Trigonal AuAgBrI from first principles

AuAgBrI was derived from AuCuBrI (P3m1; itself made from CuI by substitution) by replacing Cu by Ag.

How was it computed?
Structure relaxed by PBE+D3(BJ) in the program GPAW. Also run on that structure: r2SCAN+rVV10 (VASP). Relaxed separately: the machine-learned potential PET-MAD-S 1.6+D3(BJ).

Computing times, on virtual CPUs of a shared server
Method | k-points | One run
PBE+D3(BJ) (GPAW) | 6×6×1 | 2.6 min on 2 CPUs
r2SCAN+rVV10 (VASP) | 6×6×1 | not given
PET-MAD-S 1.6+D3(BJ) | n/a | under 1 s on 1 CPU
One run is the wall time to compute the 12-atom cell from scratch, at fixed geometry with those k-points, plus any analysis of its bands, orbitals and charges, which differs between methods.

A machine-learned potential finds that this structure, once disturbed, distorts and gains at least 85 meV per atom. Spin-orbit coupling is left out of the properties listed below, though the crystal holds I. The formation energy's elemental references include the Br2 molecule and the I2 molecule.

Where are the atoms?
data_AuAgBrI
_symmetry_space_group_name_H-M 'P3m1'
_symmetry_Int_Tables_number 156
_cell_length_a 4.316
_cell_length_b 4.316
_cell_length_c 21.329
_cell_angle_alpha 90
_cell_angle_beta 90
_cell_angle_gamma 120
loop_
_atom_site_label
_atom_site_fract_x
_atom_site_fract_y
_atom_site_fract_z
Ag1 0.3333 0.6667 0.0582
Ag2 0 0 0.4498
Ag3 0.6667 0.3333 0.7106
Br1 0 0 0.3192
Br2 0.3333 0.6667 0.189
Br3 0.3333 0.6667 0.5084
I1 0 0 0.6432
I2 0.6667 0.3333 0.8483
I3 0 0 0.9911
Au1 0 0 0.7776
Au2 0 0 0.1243
Au3 0.3333 0.6667 0.3801

What does the calculation predict?
Method | Band gap (eV) | Formation energy (eV/atom) | Volume per atom (Å³)
PBE+D3(BJ) | 0.28 | −0.197 | 28.67
PET-MAD-S 1.6+D3(BJ) | n/a | −0.253 | 29.00
r2SCAN+rVV10 | 0.51 | n/a | n/a

The PBE+D3(BJ) gap is so narrow that the bands may be crossed or inverted.

What is known of its stability?
At 0 K, PET-MAD-S 1.6+D3(BJ) finds it unstable, with imaginary vibration at the zone centre (down to 49i cm⁻¹).